Relaxed structures: SnGeTe2

Biaxial strain was applied to SnGeTe2 in the (100) plane. Positive strain is tensile. Indices refer to the conventional cell of the ordered crystal (C2/m). On the cubic axes of the simpler crystal in which Ge and Sn aren't told apart, (100) is of the type {111}. The atoms and the rest of the lattice relaxed, so that the only stress is the imposed one.

SnGeTe2 (C2/m), unstable to distortion according to a learned potential, relaxed in r2SCAN:
{"group": "C2/m", "cell": {"a": 22.6, "b": 4.369, "c": 7.654, "beta": 109.5}, "sites": [["Ge", "2a", 0, 0, 0], ["Ge", "4i", 0.1695, 0, 0.4929], ["Sn", "2d", 0, 0.5, 0.5], ["Sn", "4i", 0.1659, 0.5, 0.0056], ["Te", "4i", 0.0816, 0.5, 0.2428], ["Te", "4i", 0.0842, 0, 0.7568], ["Te", "4i", 0.2453, 0.5, 0.7204]]}

SnGeTe2 (C2/m), unstable to distortion according to a learned potential, relaxed in PBE:
{"group": "C2/m", "cell": {"a": 22.745, "b": 4.395, "c": 7.683, "beta": 109.47}, "sites": [["Ge", "2a", 0, 0, 0], ["Ge", "4i", 0.1677, 0, 0.4931], ["Sn", "2d", 0, 0.5, 0.5], ["Sn", "4i", 0.1674, 0.5, 0.0061], ["Te", "4i", 0.0816, 0.5, 0.2427], ["Te", "4i", 0.0846, 0, 0.7565], ["Te", "4i", 0.2448, 0.5, 0.7192]]}

SnGeTe2 (C2/m), -1.5% biaxial strain in the (100) plane, relaxed in r2SCAN:
{"group": "C2/m", "cell": {"a": 22.813, "b": 4.304, "c": 7.54, "beta": 108.97}, "sites": [["Ge", "2a", 0, 0, 0], ["Ge", "4i", 0.1677, 0, 0.4961], ["Sn", "2d", 0, 0.5, 0.5], ["Sn", "4i", 0.1672, 0.5, 0.0052], ["Te", "4i", 0.0816, 0.5, 0.2436], ["Te", "4i", 0.0847, 0, 0.7552], ["Te", "4i", 0.245, 0.5, 0.7223]]}

SnGeTe2 (C2/m), -1.5% biaxial strain in the (100) plane, relaxed in PBE:
{"group": "C2/m", "cell": {"a": 22.974, "b": 4.329, "c": 7.567, "beta": 108.97}, "sites": [["Ge", "2a", 0, 0, 0], ["Ge", "4i", 0.1659, 0, 0.4953], ["Sn", "2d", 0, 0.5, 0.5], ["Sn", "4i", 0.1688, 0.5, 0.006], ["Te", "4i", 0.0815, 0.5, 0.2432], ["Te", "4i", 0.085, 0, 0.7556], ["Te", "4i", 0.2445, 0.5, 0.7201]]}

SnGeTe2 (C2/m), -0.75% biaxial strain in the (100) plane, relaxed in r2SCAN:
{"group": "C2/m", "cell": {"a": 22.696, "b": 4.337, "c": 7.598, "beta": 109.23}, "sites": [["Ge", "2a", 0, 0, 0], ["Ge", "4i", 0.1686, 0, 0.4945], ["Sn", "2d", 0, 0.5, 0.5], ["Sn", "4i", 0.1666, 0.5, 0.0052], ["Te", "4i", 0.0817, 0.5, 0.2432], ["Te", "4i", 0.0845, 0, 0.7559], ["Te", "4i", 0.2452, 0.5, 0.7214]]}

SnGeTe2 (C2/m), -0.75% biaxial strain in the (100) plane, relaxed in PBE:
{"group": "C2/m", "cell": {"a": 22.853, "b": 4.362, "c": 7.625, "beta": 109.21}, "sites": [["Ge", "2a", 0, 0, 0], ["Ge", "4i", 0.1668, 0, 0.4942], ["Sn", "2d", 0, 0.5, 0.5], ["Sn", "4i", 0.1682, 0.5, 0.006], ["Te", "4i", 0.0816, 0.5, 0.2429], ["Te", "4i", 0.0849, 0, 0.7559], ["Te", "4i", 0.2447, 0.5, 0.7197]]}

SnGeTe2 (C2/m), +0.75% biaxial strain in the (100) plane, relaxed in r2SCAN:
{"group": "C2/m", "cell": {"a": 22.505, "b": 4.402, "c": 7.713, "beta": 109.8}, "sites": [["Ge", "2a", 0, 0, 0], ["Ge", "4i", 0.1704, 0, 0.4911], ["Sn", "2d", 0, 0.5, 0.5], ["Sn", "4i", 0.1652, 0.5, 0.0062], ["Te", "4i", 0.0816, 0.5, 0.2422], ["Te", "4i", 0.084, 0, 0.7579], ["Te", "4i", 0.2453, 0.5, 0.7193]]}

SnGeTe2 (C2/m), +0.75% biaxial strain in the (100) plane, relaxed in PBE:
{"group": "C2/m", "cell": {"a": 22.638, "b": 4.428, "c": 7.74, "beta": 109.75}, "sites": [["Ge", "2a", 0, 0, 0], ["Ge", "4i", 0.1685, 0, 0.4917], ["Sn", "2d", 0, 0.5, 0.5], ["Sn", "4i", 0.1668, 0.5, 0.0066], ["Te", "4i", 0.0816, 0.5, 0.2423], ["Te", "4i", 0.0844, 0, 0.7573], ["Te", "4i", 0.2449, 0.5, 0.7184]]}

SnGeTe2 (C2/m), +1.5% biaxial strain in the (100) plane, relaxed in r2SCAN:
{"group": "C2/m", "cell": {"a": 22.419, "b": 4.435, "c": 7.77, "beta": 110.13}, "sites": [["Ge", "2a", 0, 0, 0], ["Ge", "4i", 0.1712, 0, 0.4893], ["Sn", "2d", 0, 0.5, 0.5], ["Sn", "4i", 0.1645, 0.5, 0.0071], ["Te", "4i", 0.0815, 0.5, 0.2416], ["Te", "4i", 0.0837, 0, 0.7593], ["Te", "4i", 0.2453, 0.5, 0.718]]}

SnGeTe2 (C2/m), +1.5% biaxial strain in the (100) plane, relaxed in PBE:
{"group": "C2/m", "cell": {"a": 22.537, "b": 4.461, "c": 7.798, "beta": 110.05}, "sites": [["Ge", "2a", 0, 0, 0], ["Ge", "4i", 0.1694, 0, 0.4899], ["Sn", "2d", 0, 0.5, 0.5], ["Sn", "4i", 0.1661, 0.5, 0.0073], ["Te", "4i", 0.0815, 0.5, 0.2418], ["Te", "4i", 0.0842, 0, 0.7584], ["Te", "4i", 0.2449, 0.5, 0.7174]]}

SnGeTe2 (C2/m), +1.5% biaxial strain in the (100) plane, other dimensions held, relaxed in r2SCAN:
{"group": "C2/m", "cell": {"a": 22.638, "b": 4.435, "c": 7.77, "beta": 109.78}, "sites": [["Ge", "2a", 0, 0, 0], ["Ge", "4i", 0.1721, 0, 0.4907], ["Sn", "2d", 0, 0.5, 0.5], ["Sn", "4i", 0.1635, 0.5, 0.0062], ["Te", "4i", 0.0814, 0.5, 0.2416], ["Te", "4i", 0.0834, 0, 0.759], ["Te", "4i", 0.2454, 0.5, 0.7185]]}

SnGeTe2 (C2/m), +1.5% biaxial strain in the (100) plane, other dimensions held, relaxed in PBE:
{"group": "C2/m", "cell": {"a": 22.781, "b": 4.461, "c": 7.798, "beta": 109.74}, "sites": [["Ge", "2a", 0, 0, 0], ["Ge", "4i", 0.1703, 0, 0.4909], ["Sn", "2d", 0, 0.5, 0.5], ["Sn", "4i", 0.1651, 0.5, 0.0064], ["Te", "4i", 0.0814, 0.5, 0.242], ["Te", "4i", 0.084, 0, 0.7582], ["Te", "4i", 0.245, 0.5, 0.7181]]}
